Relaxed structures: Mg2Zn3Se3Te2

One point defect at a time was put into Mg2Zn3Se3Te2: Zn vacancy (site 3 of 3); Te-on-Se antisite (site 3 of 3). The perfect cell has 30 atoms. Its lattice was held, and the atoms relaxed.

Mg2Zn3Se3Te2 (Cm), relaxed in r2SCAN (VASP):
{"group": "Cm", "cell": {"a": 14.007, "b": 4.211, "c": 10.367, "beta": 119.85}, "sites": [["Mg", "2a", 0.1917, 0, 0.7904], ["Mg", "2a", 0.3046, 0.5, 0.1876], ["Se", "2a", 0.2059, 0, 0.5507], ["Se", "2a", 0.2948, 0.5, 0.9351], ["Se", "2a", 0.493, 0.5, 0.7524], ["Te", "2a", 0.0928, 0.5, 0.1449], ["Te", "2a", 0.4142, 0, 0.3718], ["Zn", "2a", 0.1155, 0.5, 0.4138], ["Zn", "2a", 0.4004, 0, 0.6169], ["Zn", "2a", 0.4871, 0.5, 0.9862]]}

A neutral Zn vacancy (site 3 of 3) in Mg2Zn3Se3Te2 (Cm), 30-atom cell, spin-polarized, relaxed in r2SCAN (VASP):
29
Lattice="7.0037 -6.3164 -0.0259 7.0037 6.3164 -0.0259 -5.1269 0 9.0099" pbc="T T T"
Zn 7.089 -2.108 0.187
Zn 0.117 0 0.155
Zn 7.089 2.108 0.187
Se 9.53 -2.084 0.527
Se 9.53 2.084 0.527
Se 2.548 0 0.608
Mg 3.269 -2.139 1.886
Mg 10.187 0 1.921
Mg 3.269 2.139 1.886
Se 5.817 -2.166 2.237
Se -1.189 0 2.242
Se 5.817 2.166 2.237
Zn 6.431 -4.209 3.386
Zn 6.431 4.209 3.386
Se 8.718 0 4.026
Se 1.818 -2.118 4.054
Se 1.818 2.118 4.054
Zn 2.376 -4.283 5.22
Zn 2.464 0 5.23
Zn 2.376 4.283 5.22
Te 5.087 0 5.367
Te 4.998 -4.204 5.642
Te 4.998 4.204 5.642
Mg 5.556 -2.002 7.255
Mg 5.556 2.002 7.255
Mg -1.404 0 7.357
Te 1.316 -4.219 7.68
Te 1.369 0 7.683
Te 1.316 4.219 7.68

A neutral Zn vacancy (site 3 of 3) in Mg2Zn3Se3Te2 (Cm), 30-atom cell, spin-polarized, relaxed in PBEsol (VASP):
29
Lattice="6.9781 -6.2823 -0.0254 6.9781 6.2823 -0.0254 -5.1078 0 8.9766" pbc="T T T"
Zn 0.111 0 0.148
Zn 7.058 -2.096 0.184
Zn 7.058 2.096 0.184
Se 9.489 -2.067 0.521
Se 9.489 2.067 0.521
Se 2.527 0 0.616
Mg 3.271 -2.134 1.893
Mg 10.137 0 1.948
Mg 3.271 2.134 1.893
Se -1.181 0 2.234
Se 5.824 -2.12 2.257
Se 5.824 2.12 2.257
Zn 6.414 -4.186 3.37
Zn 6.414 4.186 3.37
Se 8.617 0 4.029
Se 1.809 -2.107 4.06
Se 1.809 2.107 4.06
Zn 2.361 -4.266 5.207
Zn 2.483 0 5.223
Te 5.106 0 5.241
Zn 2.361 4.266 5.207
Te 4.971 -4.18 5.601
Te 4.971 4.18 5.601
Mg 5.526 -1.961 7.205
Mg 5.526 1.961 7.205
Mg -1.394 0 7.336
Te 1.309 -4.193 7.656
Te 1.379 0 7.652
Te 1.309 4.193 7.656

A neutral Te-on-Se antisite (site 3 of 3) in Mg2Zn3Se3Te2 (Cm), 30-atom cell, relaxed in r2SCAN (VASP):
30
Lattice="7.0037 -6.3164 -0.0259 7.0037 6.3164 -0.0259 -5.1269 0 9.0099" pbc="T T T"
Zn 7.114 -2.11 0.094
Zn -0.016 0 0.106
Zn 7.114 2.11 0.094
Se 9.54 -2.08 0.549
Se 9.54 2.08 0.549
Te 2.555 0 0.56
Mg 10.225 0 1.862
Mg 3.297 -2.228 1.961
Mg 3.297 2.228 1.961
Se 5.872 -2.113 2.211
Se -1.208 0 2.249
Se 5.872 2.113 2.211
Zn 6.454 -4.214 3.408
Zn 6.44 0 3.424
Zn 6.454 4.214 3.408
Se 8.812 0 4.02
Se 1.814 -2.113 4.066
Se 1.814 2.113 4.066
Zn 2.352 -4.221 5.281
Zn 2.424 0 5.251
Zn 2.352 4.221 5.281
Te 4.963 -4.189 5.585
Te 5.01 0 5.631
Te 4.963 4.189 5.585
Mg -1.327 0 7.148
Mg 5.545 -2.124 7.28
Mg 5.545 2.124 7.28
Te 1.273 -4.193 7.68
Te 1.374 0 7.668
Te 1.273 4.193 7.68

A neutral Te-on-Se antisite (site 3 of 3) in Mg2Zn3Se3Te2 (Cm), 30-atom cell, relaxed in PBEsol (VASP):
30
Lattice="6.9781 -6.2823 -0.0254 6.9781 6.2823 -0.0254 -5.1078 0 8.9766" pbc="T T T"
Zn 7.093 -2.1 0.086
Zn -0.012 0 0.101
Zn 7.093 2.1 0.086
Se 9.499 -2.072 0.551
Te 2.541 0 0.561
Se 9.499 2.072 0.551
Mg 10.194 0 1.868
Mg 3.292 -2.214 1.974
Mg 3.292 2.214 1.974
Se 5.866 -2.1 2.198
Se -1.189 0 2.238
Se 5.866 2.1 2.198
Zn 6.431 -4.192 3.389
Zn 6.415 0 3.406
Zn 6.431 4.192 3.389
Se 8.77 0 4.019
Se 1.798 -2.1 4.07
Se 1.798 2.1 4.07
Zn 2.409 0 5.239
Zn 2.337 -4.202 5.265
Zn 2.337 4.202 5.265
Te 4.935 -4.165 5.542
Te 4.935 4.165 5.542
Te 4.985 0 5.593
Mg -1.323 0 7.117
Mg 5.522 -2.116 7.25
Mg 5.522 2.116 7.25
Te 1.376 0 7.643
Te 1.274 -4.171 7.652
Te 1.274 4.171 7.652
